Relaxed structures: BaTiO3

A uniaxial stress strained BaTiO3 along [001]. Positive strain is tensile. The atoms and the rest of the lattice relaxed, so that the only stress is the imposed one.

BaTiO3 (P4mm), -1% uniaxial strain along [001], relaxed in PBEsol (VASP):
{"group": "P4mm", "cell": {"a": 3.977, "c": 4.029}, "sites": [["Ba", "1b", 0.5, 0.5, 0.5803], ["O", "1a", 0, 0, 0.5547], ["O", "2c", 0, 0.5, 0.0648], ["Ti", "1a", 0, 0, 0.0954]]}

BaTiO3 (P4mm), -0.5% uniaxial strain along [001], relaxed in PBEsol (VASP):
{"group": "P4mm", "cell": {"a": 3.972, "c": 4.049}, "sites": [["Ba", "1b", 0.5, 0.5, 0.5813], ["O", "1a", 0, 0, 0.5529], ["O", "2c", 0, 0.5, 0.0642], ["Ti", "1a", 0, 0, 0.0973]]}

BaTiO3 (P4mm), +0.5% uniaxial strain along [001], relaxed in PBEsol (VASP):
{"group": "P4mm", "cell": {"a": 3.963, "c": 4.09}, "sites": [["Ba", "1b", 0.5, 0.5, 0.5834], ["O", "1a", 0, 0, 0.5494], ["O", "2c", 0, 0.5, 0.0633], ["Ti", "1a", 0, 0, 0.1006]]}

BaTiO3 (P4mm), +1% uniaxial strain along [001], relaxed in PBEsol (VASP):
{"group": "P4mm", "cell": {"a": 3.959, "c": 4.111}, "sites": [["Ba", "1b", 0.5, 0.5, 0.5844], ["O", "1a", 0, 0, 0.5478], ["O", "2c", 0, 0.5, 0.0628], ["Ti", "1a", 0, 0, 0.1021]]}

BaTiO3 (P4mm), +1% uniaxial strain along [001], other dimensions held, relaxed in PBEsol (VASP):
{"group": "P4mm", "cell": {"a": 3.967, "c": 4.111}, "sites": [["Ba", "1b", 0.5, 0.5, 0.5845], ["O", "1a", 0, 0, 0.5475], ["O", "2c", 0, 0.5, 0.0629], ["Ti", "1a", 0, 0, 0.1021]]}
